Relaxed structures: Ga2NP

In Ga2NP, every P atom was replaced by As or Sb. Each began in the structure of Ga2NP, and the atoms and the lattice relaxed within its symmetry.

Ga2NAs (P3m1), relaxed in r2SCAN (VASP):
{"group": "P3m1", "cell": {"a": 3.603, "c": 11.888}, "sites": [["As", "1a", 0, 0, 0.7048], ["As", "1b", "1/3", "2/3", 0.4147], ["Ga", "1a", 0, 0, 0.0021], ["Ga", "1a", 0, 0, 0.5019], ["Ga", "1b", "1/3", "2/3", 0.2078], ["Ga", "1b", "1/3", "2/3", 0.7943], ["N", "1a", 0, 0, 0.1655], ["N", "1b", "1/3", "2/3", 0.959]]}

Ga2NSb (P3m1), unstable to distortion according to a learned potential, relaxed in r2SCAN (VASP):
{"group": "P3m1", "cell": {"a": 3.153, "c": 17.586}, "sites": [["Ga", "1a", 0, 0, 0.0243], ["Ga", "1a", 0, 0, 0.5326], ["Ga", "1b", "1/3", "2/3", 0.1742], ["Ga", "1b", "1/3", "2/3", 0.8737], ["N", "1a", 0, 0, 0.1354], ["N", "1b", "1/3", "2/3", 0.9872], ["Sb", "1a", 0, 0, 0.6945], ["Sb", "1b", "1/3", "2/3", 0.3281]]}

Ga2NAs (P3m1), held on the lattice of Ga2NP, relaxed in r2SCAN (VASP):
{"group": "P3m1", "cell": {"a": 3.526, "c": 11.59}, "sites": [["As", "1a", 0, 0, 0.704], ["As", "1b", "1/3", "2/3", 0.4129], ["Ga", "1a", 0, 0, 0.0014], ["Ga", "1a", 0, 0, 0.502], ["Ga", "1b", "1/3", "2/3", 0.2068], ["Ga", "1b", "1/3", "2/3", 0.7948], ["N", "1a", 0, 0, 0.1669], ["N", "1b", "1/3", "2/3", 0.9612]]}
